Trigonal AlB3N3Sb from first principles

AlB3N3Sb was derived from AlB3N3As (R3m; itself made from BN by substitution) by replacing As by Sb.

r2SCAN: meta-GGA DFT (our DFT code), gave the structure
HSE06: hybrid DFT (our DFT code), relaxed for itself
PBEsol: plane-wave DFT (our DFT code), relaxed for itself
MACE-MPA-0: machine-learned potential, relaxed for itself

Computing times, on virtual CPUs of a shared AMD EPYC server
Method | k-points | One run
r2SCAN (our DFT code) | 14×14×14 | 2.6 min on 1 CPU
r2SCAN (VASP) | 14×14×14 | not given
PBEsol (our DFT code) | 14×14×14 | 1.7 min on 1 CPU
LAK (VASP) | 14×14×14 | not given
MS-PBEl (VASP) | 14×14×14 | not given
HSE06 (our DFT code) | 11×11×11 | 54 s on 8 CPUs
MACE-MPA-0 | n/a | under 1 s on 1 CPU
One run is the wall time to compute the 8-atom cell from scratch, at fixed geometry with those k-points, plus any analysis of its bands, orbitals and charges, which differs between methods.

A machine-learned potential finds that this structure, once disturbed, distorts and gains at least 298 meV per atom. HSE06 tends to make a metal's bands too wide and its moments too large, so a GGA is often nearer to measurement. The density of states is a broadened average over interpolated bands, and can be 20% or more from the value at the Fermi level itself.

Formation energy (eV/atom): r2SCAN gives −0.228, HSE06 gives −0.182, PBEsol gives −0.270, MACE-MPA-0 gives −0.179
Volume per atom (Å³): r2SCAN gives 10.07, HSE06 gives 9.78, PBEsol gives 9.81, MACE-MPA-0 gives 10.09
Bulk modulus (GPa): MACE-MPA-0 gives 211
Density of states at E_F (states/eV per atom): r2SCAN gives 0.14, HSE06 gives 0.09, PBEsol gives 0.12
Highest phonon at Γ (cm⁻¹): r2SCAN gives 1224, PBEsol gives 1208, MACE-MPA-0 gives 1135

It has no band gap in r2SCAN. It has none in HSE06 either.

At 0 K, r2SCAN finds it unstable, with imaginary vibration at the zone centre (down to 51i cm⁻¹).

data_AlB3N3Sb
_symmetry_space_group_name_H-M 'R3m'
_symmetry_Int_Tables_number 160
_cell_length_a 2.824
_cell_length_b 2.824
_cell_length_c 34.998
_cell_angle_alpha 90
_cell_angle_beta 90
_cell_angle_gamma 120
loop_
_atom_site_label
_atom_site_fract_x
_atom_site_fract_y
_atom_site_fract_z
B1 0 0 0.0088
B2 0 0 0.7345
B3 0 0 0.4587
N1 0 0 0.6915
N2 0 0 0.4167
N3 0 0 0.9663
Al1 0 0 0.2766
Sb1 0 0 0.1968